Crystal record: Al4BSb2As3 (Imm2)

This crystal was derived from Al4BSb5 (Imm2; itself made from GaAl4Sb5 by substitution) by replacing 60% of the Sb by As in an ordered pattern.

Method
The geometry is from PBEsol (VASP, 520 eV cutoff) under symmetry constraints. Single-point runs followed with the hybrid PBE0@PBE (GPAW) and r2SCAN (VASP). Values from the machine-learned potential SevenNet-0 follow a separate relaxation.

Computing times, on virtual CPUs of a shared server
Method | k-points | One run
PBEsol (VASP) | 6×6×6 | not given
r2SCAN (VASP) | 6×6×6 | not given
PBE0@PBE (GPAW) | 3×3×3 | 8.1 min on 2 CPUs
SevenNet-0 | n/a | under 1 s on 1 CPU
One run is the wall time to compute the 10-atom cell from scratch, at fixed geometry with those k-points, plus any analysis of its bands, orbitals and charges, which differs between methods.

Structure
data_Al4BSb2As3
_symmetry_space_group_name_H-M 'Imm2'
_symmetry_Int_Tables_number 44
_cell_length_a 3.996
_cell_length_b 20.201
_cell_length_c 5.747
_cell_angle_alpha 90
_cell_angle_beta 90
_cell_angle_gamma 90
loop_
_atom_site_label
_atom_site_fract_x
_atom_site_fract_y
_atom_site_fract_z
B1 0 0 0.0005
Al1 0 0.4068 0.0274
Al2 0 0.202 0.9794
As1 0 0.5 0.3063
Sb1 0 0.0913 0.2326
As2 0 0.2997 0.2322

B has 2 As at 2.29 and 2 Sb at 2.28 Å.

Properties
Property | Method and value
Band gap (eV) | PBEsol gives 0.06, PBE0@PBE gives 1.46, r2SCAN gives 0.30
Formation energy (eV/atom) | PBEsol gives −0.094, SevenNet-0 gives −0.179
Volume per atom (Å³) | PBEsol gives 23.19, SevenNet-0 gives 23.34
Bulk modulus (GPa) | SevenNet-0 gives 71

The PBEsol gap is so narrow that the bands may be crossed or inverted.

Stability
At 0 K, SevenNet-0 finds no imaginary vibration in a supercell of 80 atoms. Its PBEsol energy of mixing from Al4BSb5 and Al4BAs5 in the Imm2 structure is +35 meV/atom.